Computed properties of SnMn2O4 (Fd-3m)

SnMn2O4 was modelled from CuMn2O4 (I41/amd) by replacing Cu by Sn.

How was it computed?
We optimised the atoms and lattice with plane-wave PBEsol in VASP, keeping the symmetry. For comparison we relaxed it with the machine-learned potential CHGNet 0.3.0.

Computing times, on virtual CPUs of a shared server
Method | k-points | Work | Runs | Total CPU time
PBEsol (VASP) | 8×8×8 | 3 cells of 14 atoms, relaxed | 45 | 12 h
CHGNet 0.3.0 | n/a | 3 cells of 14 atoms, relaxed, some with phonons and elastic constants | 44 | under 20 s
This crystal was computed as one of a series. A total includes any relaxation, mostly from another method's geometry, and further runs for band edges, spin states, other properties or references, whose cells and meshes can differ.

PBEsol often misses the gap of magnetic compounds like this one. The formation energy's elemental references include antiferromagnetic fcc Mn. The density of states is a broadened average over interpolated bands, and can be 20% or more from the value at the Fermi level itself. Bulk SnMn2O4 was computed with parallel spins. At its relaxed geometry under PBEsol, one antiparallel start ends about 65 meV per magnetic atom higher, and no other order was tried.

Where are the atoms?
Cubic, Fd-3m (No. 227, origin choice 1), with a = 8.816 Å
O 32e (0.143, 0.143, 0.357)
Mn 16c (0.125, 0.125, 0.125)
Sn 8b (0, 0, 1/2)

What does the calculation predict?
Formation energy (eV/atom): PBEsol gives −1.469
Spin moment per atom (μB): PBEsol gives 1.14
Volume per atom (Å³): PBEsol gives 12.24, CHGNet 0.3.0 gives 13.00
Bulk modulus (GPa): CHGNet 0.3.0 gives 89
Density of states within 0.4 eV of E_F (states/eV per atom): PBEsol gives 0.40

It has no band gap in PBEsol, and the states at the Fermi level are mainly Mn d and O p.

What has been measured?
The measured lattice constant a is 8.88 Å (Gilleo et al., 1959), while PBEsol gives 8.816 Å. The measured volume per atom is 12.5 Å³ (Gilleo et al., 1959), while PBEsol gives 12.24 Å³.

What is known of its stability?
At 0 K, CHGNet 0.3.0 finds no imaginary vibration at the zone centre.